Relaxed structures: Zr5Te6

In Zr5Te6, one Te atom in 18 (site 3 of 3) was replaced by P, S or Br. All runs used one cell of 33 atoms, in which the atoms and the lattice relaxed.

Zr5Te6 (P-3m1), relaxed in HISS:
{"group": "P-3m1", "cell": {"a": 11.709, "c": 7.104}, "sites": [["Te", "6i", 0.1069, 0.2137, 0.2897], ["Te", "6i", 0.1172, 0.5586, 0.209], ["Te", "6i", 0.224, 0.4481, 0.7543], ["Zr", "1a", 0, 0, 0], ["Zr", "2d", "1/3", "2/3", 0.4902], ["Zr", "6g", 0, 0.2966, 0], ["Zr", "6h", 0, 0.3636, 0.5]]}

P substituting for Te (site 3 of 3) in Zr5Te6 (P-3m1), 1 in 18, relaxed in r2SCAN:
33
Lattice="0.0413 -0.0239 7.0752 11.8398 -0.0286 0.0662 5.8952 10.2107 0" pbc="T T T"
Zr 13.645 3.303 0.151
Zr 15.752 6.953 0.151
Te 9.928 5.704 1.512
Te 11.814 8.971 1.512
Te 3.989 2.331 1.719
Te 5.871 5.591 1.719
P 13.877 5.602 1.705
Te 7.933 2.227 1.882
Te 11.876 2.135 2.062
Te 7.79 9.116 2.084
Te 15.879 9.069 2.062
Zr 12.031 6.668 3.389
Zr 4.321 0.116 3.547
Zr 13.86 3.75 3.52
Zr 7.955 6.41 3.547
Zr 15.473 6.543 3.52
Zr 5.937 3.38 3.617
Zr 9.86 3.72 3.586
Zr 13.498 10.022 3.586
Te 10.012 1.027 5.063
Te 1.95 1.189 5.138
Te 5.84 7.928 5.138
Te 9.881 7.91 5.216
Te 3.994 4.501 5.479
Te 11.864 4.634 5.469
Te 13.709 7.83 5.469
Te 6.007 1.175 5.614
Te 7.882 4.421 5.614
Zr 8.361 -0.015 7.121
Zr 10.088 2.977 7.121
Zr 7.773 7.154 7.085
Zr 9.482 10.113 7.085
Zr 5.944 10.182 7.063

P substituting for Te (site 3 of 3) in Zr5Te6 (P-3m1), 1 in 18, relaxed in PBEsol:
33
Lattice="0.039 -0.0225 7.0008 11.6101 -0.012 0.0631 5.7947 10.0367 0" pbc="T T T"
Zr 13.374 3.223 0.143
Zr 15.485 6.879 0.143
Te 9.752 5.616 1.458
Te 11.601 8.82 1.458
Te 3.936 2.298 1.69
Te 5.773 5.479 1.69
P 13.607 5.526 1.674
Te 7.77 2.205 1.825
Te 11.644 2.087 2.071
Te 15.604 8.946 2.071
Te 7.644 8.969 2.078
Zr 11.753 6.597 3.358
Zr 4.227 0.086 3.508
Zr 9.66 3.662 3.545
Zr 13.615 3.688 3.49
Zr 7.834 6.333 3.508
Zr 15.203 6.439 3.49
Zr 13.248 9.876 3.545
Zr 5.834 3.323 3.593
Te 9.818 1.023 4.981
Te 1.891 1.156 5.039
Te 5.739 7.821 5.039
Te 9.712 7.775 5.21
Te 11.64 4.588 5.415
Te 13.436 7.699 5.415
Te 3.934 4.42 5.459
Te 5.88 1.166 5.58
Te 7.725 4.362 5.58
Zr 8.204 -0.02 7.041
Zr 9.914 2.942 7.041
Zr 7.595 7.025 7.01
Zr 5.84 10.011 6.987
Zr 9.303 9.983 7.01

P substituting for Te (site 3 of 3) in Zr5Te6 (P-3m1), 1 in 18, relaxed in HSE06:
33
Lattice="0.0416 -0.024 7.0455 11.7308 -0.0339 0.0671 5.8361 10.1084 0" pbc="T T T"
Zr 8.259 0.009 0.052
Zr 9.958 2.951 0.052
Zr 13.503 3.225 0.147
Zr 15.631 6.911 0.147
Te 9.83 5.651 1.497
Te 11.694 8.878 1.497
Te 3.957 2.318 1.69
Te 5.807 5.522 1.69
P 13.757 5.535 1.694
Te 7.857 2.203 1.891
Te 11.765 2.094 2.076
Te 7.711 9.026 2.083
Te 15.742 8.981 2.076
Zr 11.926 6.593 3.379
Zr 4.28 0.138 3.528
Zr 13.746 3.698 3.511
Zr 7.856 6.333 3.528
Zr 15.342 6.463 3.511
Zr 5.851 3.361 3.608
Zr 9.787 3.691 3.576
Zr 13.369 9.896 3.576
Te 9.919 1.012 5.03
Te 1.919 1.167 5.093
Te 5.785 7.863 5.093
Te 9.784 7.829 5.181
Te 3.951 4.458 5.482
Te 11.764 4.591 5.459
Te 13.579 7.733 5.459
Te 5.959 1.162 5.598
Te 7.809 4.366 5.598
Zr 0.041 -0.024 7.03
Zr 7.688 7.092 7.051
Zr 9.375 10.013 7.051

P substituting for Te (site 3 of 3) in Zr5Te6 (P-3m1), 1 in 18, relaxed in HISS:
33
Lattice="0.0434 -0.025 7.0324 11.7404 -0.0415 0.0698 5.8343 10.1052 0" pbc="T T T"
Zr 8.267 0.013 0.055
Zr 9.957 2.94 0.055
Zr 13.511 3.228 0.153
Zr 15.628 6.895 0.153
Te 9.833 5.648 1.501
Te 11.694 8.871 1.501
Te 3.954 2.315 1.682
Te 5.807 5.524 1.682
P 13.77 5.523 1.695
Te 7.863 2.197 1.909
Te 11.775 2.092 2.073
Te 7.704 9.026 2.079
Te 15.744 8.967 2.073
Zr 11.956 6.571 3.368
Zr 4.284 0.149 3.522
Zr 13.758 3.685 3.507
Zr 7.848 6.321 3.522
Zr 15.356 6.453 3.507
Zr 5.839 3.366 3.599
Zr 9.801 3.692 3.574
Zr 13.371 9.877 3.574
Te 9.927 1.005 5.022
Te 1.925 1.169 5.094
Te 9.792 7.821 5.149
Te 5.785 7.854 5.094
Te 3.951 4.456 5.471
Te 11.776 4.578 5.452
Te 13.591 7.723 5.452
Te 5.968 1.159 5.584
Te 7.814 4.357 5.584
Zr 7.709 7.097 7.037
Zr 9.377 9.986 7.037
Zr 11.775 -0.062 7.086

S substituting for Te (site 3 of 3) in Zr5Te6 (P-3m1), 1 in 18, relaxed in r2SCAN:
33
Lattice="0.0336 -0.0194 7.1102 11.7945 -0.0272 0.0536 5.8737 10.1736 0" pbc="T T T"
Zr 8.287 -0.013 0.045
Zr 10.029 3.003 0.045
Zr 13.568 3.174 0.099
Zr 15.783 7.01 0.099
Te 9.892 5.685 1.521
Te 11.771 8.938 1.521
Te 3.964 2.322 1.723
Te 5.845 5.579 1.723
S 13.799 5.598 1.704
Te 7.883 2.231 1.864
Te 11.821 2.14 2.085
Te 15.804 9.04 2.085
Te 7.77 9.079 2.083
Zr 12.014 6.628 3.402
Zr 13.842 3.759 3.537
Zr 15.413 6.48 3.537
Zr 4.305 0.11 3.558
Zr 5.897 3.378 3.638
Zr 9.775 3.702 3.599
Zr 7.93 6.39 3.558
Zr 13.429 10.031 3.599
Te 9.949 1.038 5.098
Te 1.924 1.161 5.121
Te 5.83 7.927 5.121
Te 9.849 7.878 5.246
Te 11.82 4.596 5.475
Te 13.677 7.813 5.475
Te 5.965 1.177 5.643
Te 7.837 4.419 5.643
Te 3.965 4.493 5.554
Zr 7.713 7.133 7.112
Zr 9.427 10.102 7.112
Zr 5.914 10.15 7.104

S substituting for Te (site 3 of 3) in Zr5Te6 (P-3m1), 1 in 18, relaxed in PBEsol:
33
Lattice="0.0336 -0.0194 7.0279 11.5783 -0.0174 0.0541 5.7741 10.0011 0" pbc="T T T"
Zr 8.139 -0.012 0.039
Zr 9.854 2.959 0.039
Zr 13.324 3.135 0.11
Zr 15.495 6.896 0.11
Te 9.718 5.597 1.468
Te 11.56 8.788 1.468
Te 3.922 2.287 1.687
Te 5.755 5.461 1.687
S 13.55 5.512 1.69
Te 7.729 2.205 1.81
Te 11.605 2.091 2.085
Te 7.62 8.936 2.079
Te 15.54 8.907 2.085
Zr 11.743 6.555 3.361
Zr 4.211 0.085 3.52
Zr 13.614 3.68 3.504
Zr 7.806 6.311 3.52
Zr 15.168 6.372 3.504
Zr 5.801 3.318 3.608
Zr 9.592 3.64 3.555
Zr 13.192 9.875 3.555
Te 9.776 1.023 5.009
Te 1.873 1.14 5.036
Te 5.723 7.809 5.036
Te 9.692 7.739 5.228
Te 11.61 4.546 5.414
Te 13.416 7.674 5.414
Te 3.914 4.407 5.516
Te 5.849 1.165 5.601
Te 7.69 4.353 5.601
Zr 0.035 -0.02 7.021
Zr 7.558 7.008 7.03
Zr 9.259 9.953 7.03

S substituting for Te (site 3 of 3) in Zr5Te6 (P-3m1), 1 in 18, relaxed in HSE06:
33
Lattice="0.0348 -0.0201 7.074 11.6919 -0.0322 0.0559 5.8181 10.0773 0" pbc="T T T"
Zr 8.234 -0.01 0.049
Zr 9.944 2.952 0.049
Zr 13.442 3.124 0.104
Zr 15.652 6.952 0.104
Te 9.798 5.632 1.501
Te 11.658 8.853 1.501
Te 3.935 2.308 1.698
Te 5.787 5.515 1.698
S 13.683 5.537 1.702
Te 7.815 2.206 1.872
Te 11.719 2.099 2.09
Te 7.693 8.995 2.081
Te 15.678 8.956 2.09
Zr 11.907 6.562 3.392
Zr 4.269 0.126 3.537
Zr 13.72 3.706 3.525
Zr 7.843 6.317 3.537
Zr 15.287 6.42 3.525
Zr 5.826 3.355 3.623
Zr 9.712 3.677 3.587
Zr 13.308 9.905 3.587
Te 9.867 1.021 5.056
Te 1.898 1.146 5.079
Te 5.774 7.861 5.079
Te 9.758 7.803 5.21
Te 3.928 4.451 5.538
Te 11.724 4.558 5.464
Te 13.551 7.722 5.464
Te 5.924 1.165 5.621
Te 7.771 4.365 5.621
Zr 0.035 -0.02 7.062
Zr 7.635 7.074 7.072
Zr 9.327 10.006 7.072

S substituting for Te (site 3 of 3) in Zr5Te6 (P-3m1), 1 in 18, relaxed in HISS:
33
Lattice="0.0384 -0.0222 7.0617 11.704 -0.0407 0.0617 5.8167 10.0748 0" pbc="T T T"
Zr 8.245 -0.012 0.058
Zr 9.949 2.94 0.058
Zr 13.449 3.117 0.111
Zr 15.658 6.944 0.111
Te 9.803 5.629 1.506
Te 11.66 8.845 1.506
Te 3.93 2.307 1.691
Te 5.784 5.518 1.691
S 13.705 5.52 1.69
Te 7.829 2.196 1.9
Te 11.732 2.091 2.093
Te 15.688 8.944 2.093
Te 7.694 8.991 2.08
Zr 11.946 6.536 3.385
Zr 4.278 0.141 3.531
Zr 13.719 3.699 3.52
Zr 7.834 6.299 3.531
Zr 15.289 6.419 3.52
Zr 5.813 3.36 3.615
Zr 9.745 3.681 3.589
Zr 13.318 9.87 3.589
Te 9.877 1.014 5.053
Te 1.905 1.147 5.074
Te 5.776 7.852 5.074
Te 9.764 7.796 5.175
Te 3.924 4.451 5.524
Te 11.739 4.551 5.471
Te 13.561 7.708 5.471
Te 5.938 1.159 5.609
Te 7.782 4.352 5.609
Zr 11.739 -0.061 7.11
Zr 7.653 7.078 7.058
Zr 9.33 9.983 7.058

Br substituting for Te (site 3 of 3) in Zr5Te6 (P-3m1), 1 in 18, relaxed in r2SCAN:
33
Lattice="0.0007 -0.0004 7.1768 11.7685 -0.0096 0.0009 5.8759 10.1774 0" pbc="T T T"
Zr 8.266 -0.003 0.009
Zr 10.011 3.021 0.009
Te 9.872 5.695 1.506
Te 11.756 8.958 1.506
Br 13.688 5.667 1.583
Te 3.945 2.307 1.76
Te 7.827 2.266 1.806
Te 5.85 5.608 1.76
Te 11.783 2.188 2.062
Te 7.78 9.078 2.062
Te 15.748 9.057 2.062
Zr 11.799 6.758 3.53
Zr 4.293 0.034 3.577
Zr 9.665 3.717 3.596
Zr 13.872 3.743 3.59
Zr 7.993 6.443 3.577
Zr 15.447 6.47 3.59
Zr 13.365 10.126 3.596
Zr 5.885 3.387 3.667
Te 1.887 1.099 5.077
Te 9.873 1.085 5.114
Te 5.868 7.993 5.077
Te 9.821 7.9 5.364
Te 11.772 4.568 5.455
Te 13.681 7.876 5.455
Te 5.895 1.193 5.674
Te 3.957 4.5 5.676
Te 7.791 4.476 5.674
Zr 1.765 2.996 7.144
Zr 4.164 7.151 7.144
Zr 3.497 0.004 7.164
Zr 7.621 7.147 7.164
Zr 5.887 10.171 7.167

Br substituting for Te (site 3 of 3) in Zr5Te6 (P-3m1), 1 in 18, relaxed in PBEsol:
33
Lattice="0.0047 -0.0027 7.0833 11.5656 -0.0092 0.0075 5.7749 10.0024 0" pbc="T T T"
Zr 8.123 -0.005 0.013
Zr 9.841 2.97 0.013
Te 9.702 5.601 1.464
Te 11.55 8.802 1.464
Br 13.457 5.567 1.572
Te 3.9 2.273 1.714
Te 5.756 5.488 1.714
Te 7.682 2.233 1.771
Te 11.581 2.123 2.063
Te 7.627 8.933 2.059
Te 15.501 8.914 2.063
Zr 4.201 0.03 3.533
Zr 13.631 3.654 3.543
Zr 7.85 6.349 3.533
Zr 15.201 6.373 3.543
Zr 11.593 6.643 3.462
Zr 5.779 3.332 3.631
Zr 9.518 3.645 3.553
Zr 13.152 9.94 3.553
Te 1.842 1.078 5.003
Te 9.719 1.057 5.026
Te 5.762 7.868 5.003
Te 9.673 7.752 5.318
Te 11.575 4.517 5.405
Te 13.426 7.722 5.405
Te 5.798 1.175 5.62
Te 3.896 4.419 5.614
Te 7.657 4.394 5.62
Zr 3.446 -0.003 7.073
Zr 1.739 2.969 7.064
Zr 4.073 7.012 7.064
Zr 7.5 7.02 7.073
Zr 5.782 9.998 7.075

Br substituting for Te (site 3 of 3) in Zr5Te6 (P-3m1), 1 in 18, relaxed in HSE06:
33
Lattice="0.0006 -0.0004 7.1357 11.666 -0.0096 0.0008 5.8246 10.0886 0" pbc="T T T"
Zr 9.934 2.987 0.007
Zr 14.029 10.081 0.007
Te 9.784 5.644 1.489
Te 11.654 8.882 1.489
Br 13.565 5.619 1.575
Te 3.917 2.289 1.743
Te 5.801 5.552 1.743
Te 7.753 2.25 1.773
Te 11.678 2.156 2.062
Te 7.704 9.003 2.065
Te 15.621 8.986 2.062
Zr 11.692 6.701 3.509
Zr 4.254 0.028 3.56
Zr 5.851 3.348 3.642
Zr 9.569 3.676 3.573
Zr 13.747 3.71 3.565
Zr 7.927 6.391 3.56
Zr 15.31 6.417 3.565
Zr 13.25 10.052 3.573
Te 1.864 1.088 5.04
Te 5.814 7.93 5.04
Te 9.797 1.07 5.075
Te 9.744 7.826 5.349
Te 11.665 4.532 5.424
Te 13.556 7.809 5.424
Te 3.926 4.459 5.642
Te 5.843 1.183 5.654
Te 7.722 4.437 5.654
Zr 3.456 0.003 7.125
Zr 1.743 2.969 7.107
Zr 4.125 7.094 7.107
Zr 7.55 7.094 7.125
Zr 5.837 10.081 7.127

Br substituting for Te (site 3 of 3) in Zr5Te6 (P-3m1), 1 in 18, relaxed in HISS:
33
Lattice="-0.0004 0.0002 7.1267 11.6716 -0.0122 -0.0009 5.8253 10.0896 0" pbc="T T T"
Zr 9.943 2.981 0.006
Zr 14.041 10.078 0.006
Te 9.788 5.637 1.491
Te 11.663 8.884 1.491
Br 13.565 5.621 1.551
Te 7.757 2.248 1.76
Te 3.911 2.293 1.752
Te 5.795 5.556 1.752
Te 11.681 2.157 2.058
Te 7.715 8.998 2.068
Te 15.623 8.985 2.058
Zr 11.711 6.692 3.507
Zr 4.268 0.034 3.557
Zr 5.878 3.332 3.635
Zr 9.557 3.666 3.568
Zr 13.738 3.73 3.56
Zr 7.93 6.376 3.557
Zr 15.289 6.417 3.56
Zr 13.254 10.07 3.568
Te 1.872 1.092 5.028
Te 5.816 7.923 5.028
Te 9.804 1.066 5.069
Te 9.743 7.828 5.335
Te 11.66 4.527 5.414
Te 13.561 7.818 5.414
Te 3.925 4.46 5.627
Te 5.847 1.182 5.653
Te 7.725 4.435 5.653
Zr 3.448 0.006 7.117
Zr 1.74 2.962 7.095
Zr 4.13 7.102 7.095
Zr 7.544 7.1 7.117
Zr 5.846 10.077 7.116
